Computed properties of BaSnCu2P2 (P-3m1)

This crystal was derived from BaMgCu2P2 (P-3m1) by replacing Mg by Sn.

How was it computed?
The geometry is from r2SCAN (VASP, 520 eV cutoff) under symmetry constraints. Single-point runs followed with the hybrid HSE06 (VASP). Values from PBEsol (VASP) and the machine-learned potential SevenNet-0 follow a separate relaxation.

Computing times, on virtual CPUs of a shared AMD EPYC server
Method | k-points | One run
r2SCAN (VASP) | 10×10×5 | not given
r2SCAN (GPAW) | 10×10×5 | 3 min on 8 CPUs
PBEsol (VASP) | 10×10×5 | not given
rSCAN (VASP) | 10×10×5 | not given
OFR2 (VASP) | 10×10×5 | not given
HSE06 (VASP) | 8×8×4 | not given
HSE03 (VASP) | 8×8×4 | not given
SevenNet-0 | n/a | under 1 s on 1 CPU
One run is the wall time to compute the 6-atom cell from scratch, at fixed geometry with those k-points, plus any analysis of its bands, orbitals and charges, which differs between methods. HSE06 (VASP) takes its exact exchange from every second k-point along each axis. HSE03 (VASP) takes its exact exchange from every second k-point along each axis.

The formation energy's elemental references include orthorhombic P. HSE06 tends to make a metal's bands too wide and its moments too large, so a GGA is often nearer to measurement. The density of states is a broadened average over interpolated bands, and can be 20% or more from the value at the Fermi level itself.

Where are the atoms?
Trigonal, P-3m1 (No. 164), with a = 4.068 Å, c = 8.758 Å
Sn 1b (0, 0, 1/2)
P 2d (2/3, 1/3, 0.261)
Cu 2d (1/3, 2/3, 0.286)
Ba 1a (0, 0, 0)

What does the calculation predict?
Property | Method and value
Formation energy (eV/atom) | r2SCAN gives −0.394, PBEsol gives −0.399, SevenNet-0 gives −0.399
Volume per atom (Å³) | r2SCAN gives 20.92, PBEsol gives 20.20, SevenNet-0 gives 20.86
Bulk modulus (GPa) | SevenNet-0 gives 73
Density of states at E_F (states/eV per atom) | r2SCAN gives 0.25, HSE06 gives 0.16, PBEsol gives 0.29

It has no band gap in r2SCAN, and the states at the Fermi level are mainly P p and Cu d. It has none in HSE06 or HSE03 either.

What is known of its stability?
At 0 K, SevenNet-0 finds no imaginary vibration in a supercell of 24 atoms.